Relaxed structures: BaMg2SbBi

In BaMg2SbBi, one Sb atom in 9 was replaced by P, Sn or Te. All runs used one cell of 45 atoms, in which the atoms and the lattice relaxed.

BaMg2SbBi (P3m1), relaxed in r2SCAN (our DFT code):
{"group": "P3m1", "cell": {"a": 4.837, "c": 8.247}, "sites": [["Ba", "1a", 0, 0, 0.0007], ["Bi", "1b", "1/3", "2/3", 0.27], ["Mg", "1b", "1/3", "2/3", 0.6293], ["Mg", "1c", "2/3", "1/3", 0.3843], ["Sb", "1c", "2/3", "1/3", 0.7353]]}

BaMg2SbBi (P3m1), relaxed in PBEsol (our DFT code):
{"group": "P3m1", "cell": {"a": 4.807, "c": 8.112}, "sites": [["Ba", "1a", 0, 0, 0.0002], ["Bi", "1b", "1/3", "2/3", 0.2655], ["Mg", "1b", "1/3", "2/3", 0.631], ["Mg", "1c", "2/3", "1/3", 0.3832], ["Sb", "1c", "2/3", "1/3", 0.7398]]}

BaMg2SbBi (P3m1), relaxed in r2SCAN+SOC (our DFT code):
{"group": "P3m1", "cell": {"a": 4.834, "c": 8.242}, "sites": [["Ba", "1a", 0, 0, 0.0012], ["Bi", "1b", "1/3", "2/3", 0.2699], ["Mg", "1b", "1/3", "2/3", 0.6294], ["Mg", "1c", "2/3", "1/3", 0.3841], ["Sb", "1c", "2/3", "1/3", 0.7351]]}

BaMg2SbBi (P3m1), relaxed in HSE06 (VASP):
{"group": "P3m1", "cell": {"a": 4.827, "c": 8.21}, "sites": [["Ba", "1a", 0, 0, 0.0006], ["Bi", "1b", "1/3", "2/3", 0.2695], ["Mg", "1b", "1/3", "2/3", 0.63], ["Mg", "1c", "2/3", "1/3", 0.3836], ["Sb", "1c", "2/3", "1/3", 0.736]]}

P substituting for Sb in BaMg2SbBi (P3m1), 1 in 9, relaxed in r2SCAN (our DFT code):
{"group": "R3m", "cell": {"a": 14.44, "c": 24.659}, "sites": [["Ba", "9b", 0.2162, 0.1081, 0.7794], ["Ba", "9b", 0.2215, 0.4431, 0.1105], ["Ba", "9b", 0.2219, 0.1109, 0.1109], ["Bi", "9b", 0.1093, 0.5546, 0.022], ["Bi", "9b", 0.11, 0.22, 0.02], ["Bi", "9b", 0.1111, 0.2221, 0.6878], ["Mg", "3a", 0, 0, 0.3178], ["Mg", "3a", 0, 0, 0.6491], ["Mg", "3a", 0, 0, 0.978], ["Mg", "9b", 0.1043, 0.2085, 0.8998], ["Mg", "9b", 0.1108, 0.5554, 0.2342], ["Mg", "9b", 0.111, 0.5555, 0.9021], ["Mg", "18c", 0.0005, 0.3343, 0.6496], ["P", "3a", 0, 0, 0.8699], ["Sb", "3a", 0, 0, 0.2003], ["Sb", "3a", 0, 0, 0.532], ["Sb", "18c", 0.0004, 0.3313, 0.866]]}

P substituting for Sb in BaMg2SbBi (P3m1), 1 in 9, relaxed in PBEsol (our DFT code):
{"group": "R3m", "cell": {"a": 14.352, "c": 24.255}, "sites": [["Ba", "9b", 0.2154, 0.1077, 0.7798], ["Ba", "9b", 0.2214, 0.4428, 0.1107], ["Ba", "9b", 0.2218, 0.1109, 0.1111], ["Bi", "9b", 0.109, 0.5545, 0.0238], ["Bi", "9b", 0.1099, 0.2197, 0.0213], ["Bi", "9b", 0.1111, 0.2222, 0.6892], ["Mg", "3a", 0, 0, 0.3185], ["Mg", "3a", 0, 0, 0.6492], ["Mg", "3a", 0, 0, 0.9779], ["Mg", "9b", 0.1044, 0.2087, 0.899], ["Mg", "9b", 0.1108, 0.5554, 0.2335], ["Mg", "9b", 0.111, 0.5555, 0.9018], ["Mg", "18c", 0.0004, 0.3343, 0.65], ["P", "3a", 0, 0, 0.8679], ["Sb", "3a", 0, 0, 0.1991], ["Sb", "3a", 0, 0, 0.5303], ["Sb", "18c", 0.0006, 0.3315, 0.8645]]}

P substituting for Sb in BaMg2SbBi (P3m1), 1 in 9, relaxed in r2SCAN+SOC (our DFT code):
{"group": "R3m", "cell": {"a": 14.431, "c": 24.646}, "sites": [["Ba", "9b", 0.2163, 0.1081, 0.1126], ["Ba", "9b", 0.2215, 0.4431, 0.4437], ["Ba", "9b", 0.2219, 0.1109, 0.4441], ["Bi", "9b", 0.1092, 0.5546, 0.3554], ["Bi", "9b", 0.11, 0.2199, 0.3534], ["Bi", "9b", 0.1111, 0.2222, 0.0212], ["Mg", "3a", 0, 0, 0.3114], ["Mg", "3a", 0, 0, 0.6512], ["Mg", "3a", 0, 0, 0.9825], ["Mg", "9b", 0.1042, 0.2084, 0.2331], ["Mg", "9b", 0.1108, 0.5554, 0.5675], ["Mg", "9b", 0.111, 0.5555, 0.2354], ["Mg", "18c", 0.0005, 0.3344, 0.983], ["P", "3a", 0, 0, 0.2033], ["Sb", "3a", 0, 0, 0.5337], ["Sb", "3a", 0, 0, 0.8654], ["Sb", "18c", 0.0004, 0.3313, 0.1994]]}

P substituting for Sb in BaMg2SbBi (P3m1), 1 in 9, relaxed in HSE06 (VASP):
{"group": "R3m", "cell": {"a": 14.411, "c": 24.547}, "sites": [["Ba", "9b", 0.2161, 0.108, 0.1129], ["Ba", "9b", 0.2215, 0.443, 0.4439], ["Ba", "9b", 0.2218, 0.1109, 0.4443], ["Bi", "9b", 0.1092, 0.5546, 0.3557], ["Bi", "9b", 0.1099, 0.2198, 0.3534], ["Bi", "9b", 0.1111, 0.2221, 0.0213], ["Mg", "3a", 0, 0, 0.3113], ["Mg", "3a", 0, 0, 0.6515], ["Mg", "3a", 0, 0, 0.9825], ["Mg", "9b", 0.1041, 0.2083, 0.2329], ["Mg", "9b", 0.1108, 0.5554, 0.5672], ["Mg", "9b", 0.1111, 0.5555, 0.2353], ["Mg", "18c", 0.0004, 0.3343, 0.9832], ["P", "3a", 0, 0, 0.2029], ["Sb", "3a", 0, 0, 0.5334], ["Sb", "3a", 0, 0, 0.865], ["Sb", "18c", 0.0005, 0.3313, 0.1991]]}

Sn substituting for Sb in BaMg2SbBi (P3m1), 1 in 9, relaxed in r2SCAN (our DFT code):
{"group": "R3m", "cell": {"a": 14.511, "c": 24.774}, "sites": [["Ba", "9b", 0.2216, 0.1108, 0.1115], ["Ba", "9b", 0.2222, 0.4443, 0.1111], ["Ba", "9b", 0.2222, 0.1111, 0.7782], ["Bi", "9b", 0.1109, 0.5554, 0.6876], ["Bi", "9b", 0.1111, 0.5555, 0.0215], ["Bi", "9b", 0.1111, 0.2222, 0.6879], ["Mg", "3a", 0, 0, 0.3132], ["Mg", "3a", 0, 0, 0.6496], ["Mg", "3a", 0, 0, 0.9833], ["Mg", "9b", 0.1093, 0.2186, 0.2339], ["Mg", "9b", 0.1109, 0.5554, 0.2348], ["Mg", "9b", 0.1109, 0.5555, 0.5681], ["Mg", "18c", 0.0003, 0.3328, 0.3162], ["Sb", "3a", 0, 0, 0.533], ["Sb", "3a", 0, 0, 0.8662], ["Sb", "18c", 0.0001, 0.334, 0.1997], ["Sn", "3a", 0, 0, 0.1967]]}

Sn substituting for Sb in BaMg2SbBi (P3m1), 1 in 9, relaxed in PBEsol (our DFT code):
{"group": "R3m", "cell": {"a": 14.421, "c": 24.361}, "sites": [["Ba", "9b", 0.2221, 0.111, 0.1116], ["Ba", "9b", 0.2222, 0.4444, 0.4451], ["Ba", "9b", 0.2222, 0.4444, 0.1113], ["Bi", "9b", 0.1108, 0.5554, 0.6892], ["Bi", "9b", 0.111, 0.222, 0.3564], ["Bi", "9b", 0.1111, 0.2222, 0.6894], ["Mg", "3a", 0, 0, 0.3133], ["Mg", "3a", 0, 0, 0.65], ["Mg", "3a", 0, 0, 0.9839], ["Mg", "9b", 0.1092, 0.2183, 0.2332], ["Mg", "9b", 0.1108, 0.5554, 0.2342], ["Mg", "9b", 0.1109, 0.5554, 0.5676], ["Mg", "18c", 0.0004, 0.3327, 0.3166], ["Sb", "3a", 0, 0, 0.5315], ["Sb", "3a", 0, 0, 0.8648], ["Sb", "18c", 0.0002, 0.3339, 0.1982], ["Sn", "3a", 0, 0, 0.1947]]}

Sn substituting for Sb in BaMg2SbBi (P3m1), 1 in 9, relaxed in r2SCAN+SOC (our DFT code):
{"group": "R3m", "cell": {"a": 14.503, "c": 24.761}, "sites": [["Ba", "9b", 0.2213, 0.1107, 0.1116], ["Ba", "9b", 0.2222, 0.4443, 0.445], ["Ba", "9b", 0.2222, 0.4444, 0.1111], ["Bi", "9b", 0.1108, 0.5554, 0.6876], ["Bi", "9b", 0.111, 0.5555, 0.0215], ["Bi", "9b", 0.111, 0.2221, 0.688], ["Mg", "3a", 0, 0, 0.3129], ["Mg", "3a", 0, 0, 0.6496], ["Mg", "3a", 0, 0, 0.9834], ["Mg", "9b", 0.109, 0.2179, 0.2336], ["Mg", "9b", 0.1107, 0.5554, 0.2347], ["Mg", "9b", 0.1109, 0.5554, 0.568], ["Mg", "18c", 0.0003, 0.3327, 0.3161], ["Sb", "3a", 0, 0, 0.5331], ["Sb", "3a", 0, 0, 0.8663], ["Sb", "18c", 0.0002, 0.3341, 0.1997], ["Sn", "3a", 0, 0, 0.1966]]}

Te substituting for Sb in BaMg2SbBi (P3m1), 1 in 9, relaxed in r2SCAN (our DFT code):
{"group": "R3m", "cell": {"a": 14.522, "c": 24.692}, "sites": [["Ba", "9b", 0.2208, 0.4416, 0.7763], ["Ba", "9b", 0.2214, 0.1107, 0.7773], ["Ba", "9b", 0.2221, 0.4442, 0.1109], ["Bi", "9b", 0.1107, 0.5553, 0.0202], ["Bi", "9b", 0.1108, 0.2216, 0.0213], ["Bi", "9b", 0.111, 0.2219, 0.6871], ["Mg", "3a", 0, 0, 0.3209], ["Mg", "3a", 0, 0, 0.6494], ["Mg", "3a", 0, 0, 0.9831], ["Mg", "9b", 0.1005, 0.5502, 0.9023], ["Mg", "9b", 0.1107, 0.2215, 0.9011], ["Mg", "9b", 0.1108, 0.2216, 0.5673], ["Mg", "18c", 0.0016, 0.3345, 0.6499], ["Sb", "3a", 0, 0, 0.5324], ["Sb", "3a", 0, 0, 0.8661], ["Sb", "18c", 0.0003, 0.334, 0.5326], ["Te", "3a", 0, 0, 0.2018]]}

Te substituting for Sb in BaMg2SbBi (P3m1), 1 in 9, relaxed in PBEsol (our DFT code):
{"group": "R3m", "cell": {"a": 14.441, "c": 24.26}, "sites": [["Ba", "9b", 0.221, 0.442, 0.7766], ["Ba", "9b", 0.2211, 0.1106, 0.7773], ["Ba", "9b", 0.2222, 0.4443, 0.1111], ["Bi", "9b", 0.1104, 0.5552, 0.0217], ["Bi", "9b", 0.1108, 0.2216, 0.0228], ["Bi", "9b", 0.111, 0.222, 0.6887], ["Mg", "3a", 0, 0, 0.3214], ["Mg", "3a", 0, 0, 0.6501], ["Mg", "3a", 0, 0, 0.9834], ["Mg", "9b", 0.101, 0.5505, 0.9016], ["Mg", "9b", 0.1108, 0.2216, 0.9006], ["Mg", "9b", 0.1109, 0.2218, 0.5668], ["Mg", "18c", 0.0016, 0.3345, 0.6503], ["Sb", "3a", 0, 0, 0.531], ["Sb", "3a", 0, 0, 0.8646], ["Sb", "18c", 0.0002, 0.3329, 0.8644], ["Te", "3a", 0, 0, 0.2006]]}

Te substituting for Sb in BaMg2SbBi (P3m1), 1 in 9, relaxed in r2SCAN+SOC (our DFT code):
{"group": "R3m", "cell": {"a": 14.513, "c": 24.682}, "sites": [["Ba", "9b", 0.2208, 0.4416, 0.7762], ["Ba", "9b", 0.2215, 0.1107, 0.7771], ["Ba", "9b", 0.2221, 0.4441, 0.1108], ["Bi", "9b", 0.1107, 0.5554, 0.0203], ["Bi", "9b", 0.1108, 0.2216, 0.0213], ["Bi", "9b", 0.1109, 0.2219, 0.6872], ["Mg", "3a", 0, 0, 0.321], ["Mg", "3a", 0, 0, 0.6495], ["Mg", "3a", 0, 0, 0.9832], ["Mg", "9b", 0.1005, 0.5503, 0.9023], ["Mg", "9b", 0.1107, 0.2215, 0.9011], ["Mg", "9b", 0.1108, 0.2216, 0.5673], ["Mg", "18c", 0.0016, 0.3345, 0.65], ["Sb", "3a", 0, 0, 0.5324], ["Sb", "3a", 0, 0, 0.8662], ["Sb", "18c", 0.0003, 0.334, 0.5327], ["Te", "3a", 0, 0, 0.2019]]}

Te substituting for Sb in BaMg2SbBi (P3m1), 1 in 9, relaxed in HSE06 (our DFT code):
{"group": "R3m", "cell": {"a": 14.515, "c": 24.64}, "sites": [["Ba", "9b", 0.2206, 0.4412, 0.4429], ["Ba", "9b", 0.2215, 0.1108, 0.4437], ["Ba", "9b", 0.2219, 0.4438, 0.7778], ["Bi", "9b", 0.1106, 0.2212, 0.6884], ["Bi", "9b", 0.1109, 0.2219, 0.3539], ["Bi", "9b", 0.111, 0.5555, 0.687], ["Mg", "3a", 0, 0, 0.3168], ["Mg", "3a", 0, 0, 0.6498], ["Mg", "3a", 0, 0, 0.9868], ["Mg", "9b", 0.1009, 0.5505, 0.5686], ["Mg", "9b", 0.1106, 0.2212, 0.5679], ["Mg", "9b", 0.1109, 0.2218, 0.2337], ["Mg", "18c", 0.0019, 0.3352, 0.3169], ["Sb", "3a", 0, 0, 0.1993], ["Sb", "3a", 0, 0, 0.5323], ["Sb", "18c", 0.0004, 0.3329, 0.5325], ["Te", "3a", 0, 0, 0.8674]]}
